Crystal record: MgHg4Se2S2Te (C2)

This crystal was built from MgCd4S4Te (I-4m2; itself made from CdS by substitution) by replacing Cd by Hg, then replacing 50% of the S by Se in an ordered pattern.

We optimised the atoms and lattice with plane-wave r2SCAN in VASP, keeping the symmetry. We then ran the hybrid HSE06 (VASP) on the result.

Computing times, on virtual CPUs of a shared Intel Xeon server
Method | k-points | One run
r2SCAN (VASP) | 4×4×4 | not given
r2SCAN (GPAW) | 4×4×4 | 20 min on 8 CPUs
MS1 (VASP) | 4×4×4 | not given
PBE0 (VASP) | 2×2×2 | not given
HSE06 (VASP) | 2×2×2 | not given
One run is the wall time to compute the 20-atom cell from scratch, at fixed geometry with those k-points, plus any analysis of its bands, orbitals and charges, which differs between methods.

Spin-orbit coupling is left out of the properties listed below, though the crystal holds Hg and Te. The formation energy's elemental references include the S8 molecule.

Monoclinic, C2 (No. 5), with a = 6.149 Å, b = 30.132 Å, c = 6.148 Å, β = 90.1°
Mg 4c (0.259, 0.2511, 0.242)
Se 2b (0, 0.3898, 1/2), 2a (0, 0.8899, 0), 2b (0, 0.6086, 1/2), 2b (0, 0.2087, 1/2)
S 2a (0, 0.1105, 0), 2a (0, 0.7085, 0), 2b (0, 0.7909, 1/2), 2a (0, 0.2906, 0)
Hg 4c (0.249, 0.3378, 0.749), 4c (0.247, 0.4421, 0.249), 4c (0.236, 0.0600, 0.242), 4c (0.248, 0.6593, 0.242)
Te 2b (0, 0.0004, 1/2), 2a (0, 0.5016, 0)

Property | Method and value
Band gap (eV) | r2SCAN gives 0.00, HSE06 gives 0.27
Formation energy (eV/atom) | r2SCAN gives −0.472
Volume per atom (Å³) | r2SCAN gives 28.48

It has no band gap in r2SCAN. In GPAW, r2SCAN gives a formation energy of −0.512 eV/atom. PBE0 typically makes a semiconductor's gap 0.5 eV too wide. The hybrid PBE0 in the program VASP disagrees on the band gap, giving 0.79 eV.

At 0 K, the machine-learned potential SevenNet-0+D3(BJ) finds a vibration that is very soft or unstable. Its r2SCAN energy of mixing from MgHg4S4Te and MgHg4Se4Te in the I-4m2 structure is −9 meV/atom.